Relaxed structures: Pb4SnS5

Hydrostatic pressure was applied to Pb4SnS5. The atoms and the lattice relaxed at each pressure.

Pb4SnS5 (I4/mmm), at 2 GPa, relaxed in PBE:
{"group": "I4/mmm", "cell": {"a": 4.179, "c": 29.544}, "sites": [["Pb", "4e", 0, 0, 0.1996], ["Pb", "4e", 0, 0, 0.4008], ["S", "2b", 0, 0, 0.5], ["S", "4e", 0, 0, 0.0977], ["S", "4e", 0, 0, 0.2996], ["Sn", "2a", 0, 0, 0]]}

Pb4SnS5 (I4/mmm), at 4 GPa, relaxed in PBE:
{"group": "I4/mmm", "cell": {"a": 4.134, "c": 29.232}, "sites": [["Pb", "4e", 0, 0, 0.1995], ["Pb", "4e", 0, 0, 0.4005], ["S", "2b", 0, 0, 0.5], ["S", "4e", 0, 0, 0.0976], ["S", "4e", 0, 0, 0.2995], ["Sn", "2a", 0, 0, 0]]}

Pb4SnS5 (I4/mmm), at 8 GPa, relaxed in PBE:
{"group": "I4/mmm", "cell": {"a": 4.061, "c": 28.723}, "sites": [["Pb", "4e", 0, 0, 0.1992], ["Pb", "4e", 0, 0, 0.4001], ["S", "2b", 0, 0, 0.5], ["S", "4e", 0, 0, 0.0973], ["S", "4e", 0, 0, 0.2992], ["Sn", "2a", 0, 0, 0]]}
